Relaxed structures: Ga3AlAs4

One point defect at a time was put into Ga3AlAs4: Al vacancy; Ga vacancy (site 2 of 3). The perfect cell has 32 atoms. Its lattice was held, and the atoms relaxed.

Ga3AlAs4 (P3m1), relaxed in PBE (GPAW):
{"group": "P3m1", "cell": {"a": 4.062, "c": 13.368}, "sites": [["Al", "1a", 0, 0, 0.2508], ["As", "1a", 0, 0, 0.4374], ["As", "1a", 0, 0, 0.9389], ["As", "1c", "2/3", "1/3", 0.1897], ["As", "1c", "2/3", "1/3", 0.6884], ["Ga", "1a", 0, 0, 0.7515], ["Ga", "1c", "2/3", "1/3", 0.0022], ["Ga", "1c", "2/3", "1/3", 0.5011]]}

A neutral Al vacancy in Ga3AlAs4 (P3m1), 32-atom cell, spin-polarized, relaxed in PBE (GPAW):
{"group": "P3m1", "cell": {"a": 8.124, "c": 13.368}, "sites": [["Al", "3d", 0.5012, 0.0023, 0.2497], ["As", "1a", 0, 0, 0.4199], ["As", "1a", 0, 0, 0.9412], ["As", "1b", "1/3", "2/3", 0.1904], ["As", "1b", "1/3", "2/3", 0.6872], ["As", "3d", 0.3208, 0.1604, 0.1935], ["As", "3d", 0.3316, 0.1658, 0.6872], ["As", "3d", 0.5004, 0.0007, 0.9395], ["As", "3d", 0.5007, 0.0014, 0.4372], ["Ga", "1a", 0, 0, 0.7541], ["Ga", "1b", "1/3", "2/3", 0.0031], ["Ga", "1b", "1/3", "2/3", 0.4989], ["Ga", "3d", 0.0001, 0.5001, 0.7516], ["Ga", "3d", 0.3234, 0.1617, 0.4979], ["Ga", "3d", 0.3347, 0.1673, 0.0081]]}

A neutral Ga vacancy (site 2 of 3) in Ga3AlAs4 (P3m1), 32-atom cell, spin-polarized, relaxed in PBE (GPAW):
{"group": "P3m1", "cell": {"a": 8.124, "c": 13.368}, "sites": [["Al", "1a", 0, 0, 0.2517], ["Al", "3d", 0.0004, 0.5002, 0.2509], ["As", "1a", 0, 0, 0.4384], ["As", "1a", 0, 0, 0.9247], ["As", "1b", "1/3", "2/3", 0.1888], ["As", "1b", "1/3", "2/3", 0.6895], ["As", "3d", 0.311, 0.1555, 0.6938], ["As", "3d", 0.3322, 0.1661, 0.1887], ["As", "3d", 0.5004, 0.0008, 0.9373], ["As", "3d", 0.5005, 0.001, 0.4385], ["Ga", "1b", "1/3", "2/3", 0.0002], ["Ga", "1b", "1/3", "2/3", 0.5023], ["Ga", "3d", 0.3268, 0.1634, 0.9991], ["Ga", "3d", 0.3334, 0.1667, 0.5074], ["Ga", "3d", 0.5029, 0.0058, 0.7484]]}
